Orthorhombic MoReS4 from first principles

The starting structure is that of MoS2 (P6_3/mmc), with 1/2 of the Mo replaced by Re in one ordered arrangement.

PBE+D3(BJ): plane-wave DFT (GPAW), gave the structure

Computing times, on virtual CPUs of a shared server
Method | k-points | One run
PBE+D3(BJ) (GPAW) | 3×11×6 | 3.1 min on 4 CPUs
One run is the wall time to compute the 12-atom cell from scratch, at fixed geometry with those k-points, plus any analysis of its bands, orbitals and charges, which differs between methods.

The density of states is a broadened average over interpolated bands, and can be 20% or more from the value at the Fermi level itself. The formation energy's elemental references include the S8 molecule.

data_MoReS4
_symmetry_space_group_name_H-M 'Pmma'
_symmetry_Int_Tables_number 51
_cell_length_a 12.05
_cell_length_b 3.107
_cell_length_c 5.441
_cell_angle_alpha 90
_cell_angle_beta 90
_cell_angle_gamma 90
loop_
_atom_site_label
_atom_site_fract_x
_atom_site_fract_y
_atom_site_fract_z
S1 0.6139 0.5 0.1683
S2 0.1234 0 0.333
Mo1 0.25 0 0.6831
Re1 0.25 0.5 0.1464

Property | PBE+D3(BJ)
Formation energy (eV/atom) | −0.725
Volume per atom (Å³) | 16.97
Density of states within 0.4 eV of E_F (states/eV per atom) | 0.41

It has no band gap in PBE+D3(BJ), and the states at the Fermi level are mainly Re d, Mo d and S p.